Relaxed structures: InGaNAs

Films of InGaNAs with (11-20) faces were cut to different thicknesses. Each has the bulk's composition, and bare surfaces. Indices refer to the conventional cell of the ordered crystal (P3m1). The in-plane lattice was held at the bulk's, and all atoms relaxed.

The (11-20) surface of InGaNAs (P3m1), 3.7 Å film, relaxed in PBE (VASP):
8
Lattice="6.6123 0 0 0 6.4326 0 0 0 14.8545" pbc="T T F"
As 5.52 2.948 5.901
Ga 3.341 2.948 7.124
In 0.294 1.341 7.429
N 2.417 1.34 7.428
In 0.294 4.557 7.426
N 2.417 4.557 7.427
Ga 3.341 6.165 7.731
As 5.52 6.164 8.954

The (11-20) surface of InGaNAs (P3m1), 5.6 Å film, relaxed in PBE (VASP):
12
Lattice="6.6123 0 0 0 6.4326 0 0 0 16.7091" pbc="T T F"
As 5.579 3.454 5.959
In 0.346 1.294 6.522
N 2.455 1.156 6.817
Ga 3.337 2.848 6.955
In 0.21 4.084 8.355
N 2.523 4.213 8.355
Ga 2.957 6.398 8.355
As 5.589 6.398 8.355
Ga 3.337 2.848 9.754
N 2.455 1.156 9.892
In 0.346 1.294 10.187
As 5.579 3.454 10.751

The (11-20) surface of InGaNAs (P3m1), 7.4 Å film, relaxed in PBE (VASP):
16
Lattice="6.6123 0 0 0 6.4326 0 0 0 18.5636" pbc="T T F"
As 5.546 3.374 5.805
In 0.348 1.331 6.615
N 2.422 1.248 7.113
Ga 3.421 2.892 7.126
In 0.276 4.159 8.054
N 2.531 4.244 8.322
Ga 2.987 6.366 8.419
As 5.61 6.404 8.377
Ga 2.987 3.149 10.145
N 2.531 1.028 10.242
As 5.61 3.188 10.186
In 0.276 0.942 10.509
Ga 3.421 6.108 11.437
N 2.422 4.464 11.45
In 0.348 4.548 11.949
As 5.546 0.158 12.759
